Zr2MoTe6 (C2/m)

This crystal was built from Zr2TaTe6 (C2/m) by replacing Ta by Mo.

Method
VASP relaxed the cell in rev-vdW-DF2, with PBE PAW potentials (Zr_sv, Mo_sv, Te), a 450 eV cutoff, Gaussian smearing of 0.1 eV.

Computing times, on virtual CPUs of a shared AMD EPYC server
Method | k-points | One run
rev-vdW-DF2 (VASP) | 8×8×4 | 1.7 min on 6 CPUs
r2SCAN+rVV10 (VASP) | 8×8×4 | 6.8 min on 2 CPUs
mBEEF (VASP) | 8×8×4 | 7.7 min on 2 CPUs
One run is the wall time to compute the 9-atom cell from scratch, at fixed geometry with those k-points, plus any analysis of its bands, orbitals and charges, which differs between methods.

A machine-learned potential finds that this structure, once disturbed, distorts and gains at least 25 meV per atom. The density of states is a broadened average over interpolated bands, and can be 20% or more from the value at the Fermi level itself.

Structure
The crystal is monoclinic (C2/m). Its primitive cell in fractional coordinates:
a, b, c = 3.764, 7.732, 9.416 Å; α, β, γ = 109.5°, 90°, 104.09°
Zr 0.6583 0.3165 0.3214
Zr 0.3417 0.6835 0.6786
Te 0.9877 0.9754 0.6948
Te 0.0123 0.0246 0.3052
Te 0.6895 0.379 0.6472
Te 0.3105 0.621 0.3528
Te 0.6403 0.2806 0.0126
Te 0.3597 0.7194 0.9874
Mo 0 0 0

Properties
Method | Formation energy (eV/atom) | Volume per atom (Å³) | Density of states at E_F (states/eV per atom)
rev-vdW-DF2 | −0.585 | 27.73 | 0.77

It has no band gap in rev-vdW-DF2, and the states at the Fermi level are mainly Mo d, Te p and Zr d.